Relaxed structures: Ba2WO5

In Ba2WO5, one W atom in 4 was replaced by Fe, Co or Pt. All runs used one cell of 32 atoms, in which the atoms and the lattice relaxed.

Fe substituting for W in Ba2WO5 (Pnma), 1 in 4, spin-polarized, relaxed in r2SCAN:
32
Lattice="0 -5.6968 0 -7.3913 0 0.0249 0.0388 0 -11.4977" pbc="T T T"
O -7.331 -5.662 -11.443
O -7.331 -2.883 -11.443
Fe -1.253 -4.273 -10.805
Ba -4.729 -4.273 -10.599
O -5.256 -1.424 -10.478
O -2.255 -5.575 -10.16
O -2.255 -2.97 -10.16
O -0.198 -4.273 -9.316
Ba -0.158 -1.424 -9.089
Ba -3.856 -1.424 -8.167
O -3.924 -4.273 -7.977
O -6.109 -5.645 -7.015
O -6.109 -2.9 -7.015
Ba -1.321 -4.273 -6.761
O -1.662 -1.424 -6.805
W -5.028 -4.273 -6.468
O -3.69 -2.846 -5.734
O -3.69 -0.002 -5.734
W -2.352 -1.424 -4.988
O -5.712 -4.273 -4.654
Ba -6.076 -1.424 -4.716
O -1.267 -2.801 -4.455
O -1.267 -0.047 -4.455
O -3.447 -1.424 -3.483
Ba -3.51 -4.273 -3.26
Ba -7.269 -4.273 -2.396
O -7.301 -1.424 -2.152
O -5.036 -2.784 -1.374
O -5.036 -0.065 -1.374
O -2.117 -4.273 -0.946
Ba -2.367 -1.424 -0.879
W -6.082 -1.424 -0.735

Fe substituting for W in Ba2WO5 (Pnma), 1 in 4, spin-polarized, relaxed in PBEsol:
32
Lattice="0 -5.6534 0 -7.3165 0 0.0193 0.0301 0 -11.3929" pbc="T T T"
O -7.28 -5.639 -11.36
O -7.28 -2.841 -11.36
Fe -1.241 -4.24 -10.659
Ba -4.737 -4.24 -10.49
O -5.21 -1.413 -10.37
O -2.265 -5.549 -10.062
O -2.265 -2.931 -10.062
O -0.185 -4.24 -9.222
Ba -0.169 -1.413 -9.008
Ba -3.827 -1.413 -8.095
O -3.874 -4.24 -7.922
O -6.069 -5.614 -6.963
O -6.069 -2.866 -6.963
O -1.643 -1.413 -6.765
Ba -1.31 -4.24 -6.721
W -4.984 -4.24 -6.413
O -3.658 -2.822 -5.684
O -3.658 -0.005 -5.684
W -2.318 -1.413 -4.944
Ba -6.011 -1.413 -4.684
O -5.658 -4.24 -4.598
O -1.233 -2.794 -4.418
O -1.233 -0.033 -4.418
O -3.413 -1.413 -3.435
Ba -3.466 -4.24 -3.228
Ba -7.194 -4.24 -2.381
O -7.226 -1.413 -2.18
O -4.969 -2.779 -1.366
O -4.969 -0.048 -1.366
O -2.087 -4.24 -0.936
Ba -2.344 -1.413 -0.855
W -6.027 -1.413 -0.739

Fe substituting for W in Ba2WO5 (Pnma), 1 in 4, spin-polarized, relaxed in r2SCAN+rVV10:
32
Lattice="0 -5.6707 0 -7.335 0 0.0234 0.0365 0 -11.4339" pbc="T T T"
O -7.283 -5.636 -11.381
O -7.283 -2.87 -11.381
Fe -1.247 -4.253 -10.722
Ba -4.702 -4.253 -10.549
O -5.192 -1.418 -10.445
O -2.234 -5.554 -10.059
O -2.234 -2.952 -10.059
O -0.141 -4.253 -9.269
Ba -0.137 -1.418 -9.025
Ba -3.818 -1.418 -8.135
O -3.894 -4.253 -7.945
O -6.076 -5.626 -6.979
O -6.076 -2.88 -6.979
O -1.633 -1.418 -6.775
Ba -1.309 -4.253 -6.748
W -4.996 -4.253 -6.437
O -3.659 -2.832 -5.705
O -3.659 -0.003 -5.705
W -2.322 -1.418 -4.96
Ba -6.023 -1.418 -4.677
O -5.676 -4.253 -4.624
O -1.239 -2.796 -4.435
O -1.239 -0.039 -4.435
O -3.412 -1.418 -3.453
Ba -3.479 -4.253 -3.241
Ba -7.234 -4.253 -2.396
O -7.289 -1.418 -2.146
O -5.012 -2.776 -1.404
O -5.012 -0.059 -1.404
O -2.137 -4.253 -0.91
Ba -2.379 -1.418 -0.85
W -6.049 -1.418 -0.749

Fe substituting for W in Ba2WO5 (Pnma), 1 in 4, spin-polarized, relaxed in HSE06:
32
Lattice="0 -5.6899 0 -7.421 0 0.0454 0.0708 0 -11.5347" pbc="T T T"
O -7.306 -5.648 -11.453
O -7.306 -2.887 -11.453
Fe -1.205 -4.267 -10.938
Ba -4.653 -4.267 -10.63
O -5.282 -1.422 -10.444
O -2.222 -5.551 -10.303
O -2.222 -2.984 -10.303
O -0.357 -4.267 -9.255
Ba -0.18 -1.422 -9.163
Ba -3.892 -1.422 -8.142
O -3.93 -4.267 -7.973
O -6.107 -5.633 -7.022
O -6.107 -2.901 -7.022
O -1.688 -1.422 -6.796
Ba -1.339 -4.267 -6.698
W -5.038 -4.267 -6.473
O -3.703 -5.689 -5.737
O -3.703 -2.846 -5.737
W -2.371 -1.422 -4.988
O -5.72 -4.267 -4.667
Ba -6.097 -1.422 -4.726
O -1.298 -2.789 -4.441
O -1.298 -0.056 -4.441
O -3.48 -1.422 -3.505
Ba -3.525 -4.267 -3.268
Ba -7.23 -4.267 -2.358
O -7.235 -1.422 -2.142
O -5.016 -2.772 -1.294
O -5.016 -0.073 -1.294
O -2.05 -4.267 -1.026
Ba -2.298 -1.422 -0.94
W -6.08 -1.422 -0.684

Co substituting for W in Ba2WO5 (Pnma), 1 in 4, spin-polarized, relaxed in r2SCAN:
32
Lattice="0 -5.7044 0 -7.3649 0 0.0229 0.0355 0 -11.4641" pbc="T T T"
Co -1.258 -4.278 -10.675
Ba -4.847 -4.278 -10.56
O -5.214 -1.426 -10.447
O -2.253 -5.6 -10.091
O -2.253 -2.956 -10.091
O -0.168 -4.278 -9.327
Ba -0.128 -1.426 -9.067
Ba -3.842 -1.426 -8.154
O -3.889 -4.278 -7.971
O -6.088 -5.645 -7.031
O -6.088 -2.912 -7.031
O -1.646 -1.426 -6.783
Ba -1.316 -4.278 -6.748
W -5.002 -4.278 -6.465
O -3.684 -2.851 -5.725
O -3.684 -0.001 -5.725
W -2.34 -1.426 -4.971
O -5.7 -4.278 -4.659
Ba -6.057 -1.426 -4.716
O -1.272 -2.81 -4.438
O -1.272 -0.042 -4.438
O -3.442 -1.426 -3.472
Ba -3.515 -4.278 -3.243
Ba -7.239 -4.278 -2.378
O -7.222 -1.426 -2.23
O -5.008 -2.792 -1.36
O -5.008 -0.06 -1.36
O -2.082 -4.278 -0.856
Ba -2.353 -1.426 -0.861
W -6.088 -1.426 -0.746
O -7.356 -2.844 0.024
O -7.356 -0.009 0.024

Co substituting for W in Ba2WO5 (Pnma), 1 in 4, spin-polarized, relaxed in PBEsol:
32
Lattice="0 -5.6508 0 -7.2986 0 0.0163 0.0252 0 -11.3711" pbc="T T T"
O 0.021 -2.823 -11.366
O 0.021 -0.003 -11.366
Co -1.261 -4.238 -10.591
Ba -4.815 -4.238 -10.48
O -5.179 -1.413 -10.351
O -2.262 -5.558 -10.012
O -2.262 -2.918 -10.012
O -0.162 -4.238 -9.233
Ba -0.145 -1.413 -8.996
Ba -3.817 -1.413 -8.091
O -3.846 -4.238 -7.924
O -6.053 -5.607 -6.979
O -6.053 -2.87 -6.979
O -1.631 -1.413 -6.75
Ba -1.304 -4.238 -6.698
W -4.963 -4.238 -6.414
O -3.652 -2.823 -5.68
O -3.652 -0.002 -5.68
W -2.312 -1.413 -4.934
Ba -6.002 -1.413 -4.683
O -5.652 -4.238 -4.606
O -1.238 -2.799 -4.408
O -1.238 -0.027 -4.408
O -3.411 -1.413 -3.427
Ba -3.477 -4.238 -3.214
Ba -7.175 -4.238 -2.365
O -7.172 -1.413 -2.233
O -4.956 -2.78 -1.356
O -4.956 -0.046 -1.356
O -2.073 -4.238 -0.88
Ba -2.333 -1.413 -0.85
W -6.039 -1.413 -0.744

Co substituting for W in Ba2WO5 (Pnma), 1 in 4, spin-polarized, relaxed in r2SCAN+rVV10:
32
Lattice="0 -5.6765 0 -7.3071 0 0.0219 0.0338 0 -11.4065" pbc="T T T"
O -7.272 -2.834 -11.379
O -7.272 -0.004 -11.379
Co -1.241 -4.257 -10.603
Ba -4.795 -4.257 -10.522
O -5.147 -1.419 -10.42
O -2.23 -5.575 -10.002
O -2.23 -2.939 -10.002
O -0.128 -4.257 -9.273
Ba -0.11 -1.419 -9.009
Ba -3.807 -1.419 -8.123
O -3.856 -4.257 -7.943
O -6.052 -5.624 -7.001
O -6.052 -2.89 -7.001
O -1.619 -1.419 -6.755
Ba -1.302 -4.257 -6.733
W -4.967 -4.257 -6.436
O -3.654 -2.837 -5.697
O -3.654 -0.001 -5.697
W -2.311 -1.419 -4.945
Ba -6.005 -1.419 -4.68
O -5.666 -4.257 -4.634
O -1.244 -2.804 -4.419
O -1.244 -0.034 -4.419
O -3.408 -1.419 -3.443
Ba -3.483 -4.257 -3.224
Ba -7.203 -4.257 -2.378
O -7.211 -1.419 -2.222
O -4.983 -2.783 -1.389
O -4.983 -0.055 -1.389
O -2.098 -4.257 -0.827
W -6.056 -1.419 -0.757
Ba -2.364 -1.419 -0.839

Pt substituting for W in Ba2WO5 (Pnma), 1 in 4, spin-polarized, relaxed in r2SCAN:
32
Lattice="0 -5.735 0 -7.4082 0 0.0226 0.0352 0 -11.5351" pbc="T T T"
Pt -1.182 -4.301 -10.817
Ba -4.784 -4.301 -10.59
O -5.318 -1.434 -10.507
O -2.346 -5.695 -10.158
O -2.346 -2.907 -10.158
O -0.115 -4.301 -9.258
Ba -0.163 -1.434 -9.096
Ba -3.861 -1.434 -8.213
O -3.935 -4.301 -7.989
O -6.126 -5.675 -7.037
O -6.126 -2.927 -7.037
Ba -1.342 -4.301 -6.767
O -1.672 -1.434 -6.814
W -5.046 -4.301 -6.495
O -3.708 -2.866 -5.752
O -3.708 -0.001 -5.752
W -2.374 -1.434 -5.003
Ba -6.092 -1.434 -4.766
O -5.735 -4.301 -4.674
O -1.294 -2.813 -4.457
O -1.294 -0.054 -4.457
O -3.479 -1.434 -3.507
Ba -3.526 -4.301 -3.302
Ba -7.265 -4.301 -2.455
O -7.221 -1.434 -2.22
O -5.004 -2.804 -1.342
O -5.004 -0.064 -1.342
O -2.126 -4.301 -1.017
Ba -2.351 -1.434 -0.899
W -6.058 -1.434 -0.762
O -7.403 -2.858 0.001
O -7.403 -0.009 0.001

Pt substituting for W in Ba2WO5 (Pnma), 1 in 4, spin-polarized, relaxed in PBEsol:
32
Lattice="0 -5.673 0 -7.3542 0 0.0064 0.0099 0 -11.4458" pbc="T T T"
Pt -1.207 -4.255 -10.734
Ba -4.776 -4.255 -10.528
O -5.292 -1.418 -10.432
O -2.36 -5.651 -10.088
O -2.36 -2.858 -10.088
O -0.158 -4.255 -9.137
Ba -0.169 -1.418 -9.012
Ba -3.84 -1.418 -8.157
O -3.906 -4.255 -7.964
O -6.097 -5.633 -6.998
O -6.097 -2.877 -6.998
O -1.663 -1.418 -6.778
Ba -1.335 -4.255 -6.71
W -5.014 -4.255 -6.458
O -3.686 -2.837 -5.718
O -3.686 0 -5.718
W -2.359 -1.418 -4.967
Ba -6.053 -1.418 -4.743
O -5.707 -4.255 -4.638
O -1.277 -2.797 -4.418
O -1.277 -0.039 -4.418
O -3.474 -1.418 -3.472
Ba -3.509 -4.255 -3.278
Ba -7.233 -4.255 -2.454
O -7.193 -1.418 -2.226
O -4.969 -2.791 -1.359
O -4.969 -0.045 -1.359
O -2.152 -4.255 -1.033
Ba -2.341 -1.418 -0.907
W -6.017 -1.418 -0.773
O -7.349 -5.671 -0.006
O -7.349 -2.838 -0.006

Pt substituting for W in Ba2WO5 (Pnma), 1 in 4, spin-polarized, relaxed in r2SCAN+rVV10:
32
Lattice="0 -5.708 0 -7.3503 0 0.0243 0.0377 0 -11.4796" pbc="T T T"
Pt -1.166 -4.281 -10.746
Ba -4.746 -4.281 -10.549
O -5.243 -1.427 -10.475
O -2.317 -5.673 -10.07
O -2.317 -2.889 -10.07
O -0.064 -4.281 -9.212
Ba -0.139 -1.427 -9.04
Ba -3.827 -1.427 -8.179
O -3.904 -4.281 -7.961
O -6.092 -5.656 -7.005
O -6.092 -2.906 -7.005
Ba -1.328 -4.281 -6.751
O -1.643 -1.427 -6.785
W -5.012 -4.281 -6.466
O -3.678 -2.852 -5.726
O -3.678 -0.002 -5.726
W -2.346 -1.427 -4.977
Ba -6.043 -1.427 -4.73
O -5.7 -4.281 -4.648
O -1.268 -2.808 -4.436
O -1.268 -0.046 -4.436
O -3.45 -1.427 -3.479
Ba -3.496 -4.281 -3.283
Ba -7.222 -4.281 -2.449
O -7.201 -1.427 -2.214
O -4.972 -2.797 -1.368
O -4.972 -0.057 -1.368
O -2.139 -4.281 -0.984
Ba -2.355 -1.427 -0.879
W -6.02 -1.427 -0.773
O -7.344 -2.844 0.004
O -7.344 -0.01 0.004

Pt substituting for W in Ba2WO5 (Pnma), 1 in 4, spin-polarized, relaxed in HSE06:
32
Lattice="0 -5.7311 0 -7.4359 0 0.0262 0.0411 0 -11.5178" pbc="T T T"
Pt -1.183 -4.298 -10.819
Ba -4.756 -4.298 -10.573
O -5.369 -1.433 -10.461
O -2.349 -5.686 -10.188
O -2.349 -2.911 -10.188
O -0.166 -4.298 -9.262
Ba -0.19 -1.433 -9.107
Ba -3.891 -1.433 -8.183
O -3.963 -4.298 -7.964
O -6.141 -5.665 -7.007
O -6.141 -2.932 -7.007
O -1.705 -1.433 -6.811
Ba -1.373 -4.298 -6.74
W -5.067 -4.298 -6.474
O -3.722 -2.864 -5.74
O -3.722 -0.001 -5.74
W -2.384 -1.433 -5
Ba -6.096 -1.433 -4.755
O -5.73 -4.298 -4.654
O -1.309 -2.806 -4.464
O -1.309 -0.06 -4.464
O -3.478 -1.433 -3.508
Ba -3.528 -4.298 -3.302
Ba -7.266 -4.298 -2.431
O -7.206 -1.433 -2.21
O -5.02 -2.797 -1.301
O -5.02 -0.069 -1.301
O -2.091 -4.298 -1.029
Ba -2.321 -1.433 -0.908
W -6.074 -1.433 -0.738
O -0.003 -2.852 -0.023
O -0.003 -0.014 -0.023
